Relaxed structures: AgSc

The outermost plane of Sc on both faces of a (110) film of AgSc was replaced by Mg, Zn or La. The film has 6 atoms in its cell. They relaxed, at the in-plane lattice that an earlier step gave it.

A (110) film of AgSc, about 7 Å thick, with Mg for the outermost Sc, relaxed in PBEsol (VASP):
6
Lattice="3.3848 0 0 0 4.7869 0 0 0 17.7575" pbc="T T F"
Mg 1.692 0 6.624
Ag 0 2.393 6.624
Ag 0 0 8.879
Sc 1.692 2.393 8.879
Mg 1.692 0 11.134
Ag 0 2.393 11.134

A (110) film of AgSc, about 7 Å thick, with La for the outermost Sc, relaxed in PBEsol (VASP):
6
Lattice="3.3848 0 0 0 4.7869 0 0 0 17.7575" pbc="T T F"
La 1.692 0 5.946
Ag 0 2.393 6.66
Ag 0 0 8.879
Sc 1.692 2.393 8.879
Ag 0 2.393 11.097
La 1.692 0 11.812
